Computed properties of HfFe3 (R-3m)

HfFe3 was derived from HfNi3 (R-3m) by replacing Ni by Fe.

How was it computed?
r2SCAN: meta-GGA DFT (our DFT code), gave the structure
PBEsol: plane-wave DFT (our DFT code), relaxed for itself
PET-OMat-S: machine-learned potential, relaxed for itself
LDA: plane-wave DFT (VASP), at the r2SCAN geometry

Computing times, on virtual CPUs of a shared Intel Xeon (Granite Rapids) server
Method | k-points | One run
r2SCAN (our DFT code) | 7×7×7 | 2.9 min on 8 CPUs
r2SCAN (VASP) | 7×7×7 | not given
PBEsol (our DFT code) | 7×7×7 | 90 s on 8 CPUs
LDA (VASP) | 7×7×7 | not given
r2SCAN+rVV10 (our DFT code) | 7×7×7 | 94 s on 6 CPUs
PET-OMat-S | n/a | under 1 s on 1 CPU
One run is the wall time to compute the 12-atom cell from scratch, at fixed geometry with those k-points, plus any analysis of its bands, orbitals and charges, which differs between methods.

A machine-learned potential finds that this structure, once disturbed, distorts and gains at least 47 meV per atom. r2SCAN tends to overstate a metal's moments. The density of states is a broadened average over interpolated bands, and can be 20% or more from the value at the Fermi level itself. Bulk HfFe3 was computed with parallel spins. At its relaxed geometry under PBEsol, the lower of two antiparallel starts ends about 50 meV per magnetic atom higher, and no other order was tried. That test may not hold for r2SCAN, which finds much larger moments.

What does the calculation predict?
Method | Formation energy (eV/atom) | Spin moment per atom (μB) | Volume per atom (Å³) | Density of states within 0.4 eV of E_F (states/eV per atom)
r2SCAN | 0.086 | 1.62 | 14.11 | 0.89
PBEsol | −0.030 | 1.41 | 13.23 | 1.16
PET-OMat-S | −0.018 | n/a | 13.65 | n/a
LDA | n/a | 1.44 | n/a | 1.36

It has no band gap in r2SCAN, and the states at the Fermi level are mainly Fe d.

What is known of its stability?
At 0 K, PET-OMat-S finds it unstable against strain. In r2SCAN it is unstable against its elements.

Where are the atoms?
data_HfFe3
_symmetry_space_group_name_H-M 'R-3m'
_symmetry_Int_Tables_number 166
_cell_length_a 5.533
_cell_length_b 5.533
_cell_length_c 19.16
_cell_angle_alpha 90
_cell_angle_beta 90
_cell_angle_gamma 120
loop_
_atom_site_label
_atom_site_fract_x
_atom_site_fract_y
_atom_site_fract_z
Fe1 0.1889 0.3779 0.1087
Fe2 0 0.5 0
Hf1 0 0 0.219
Hf2 0 0 0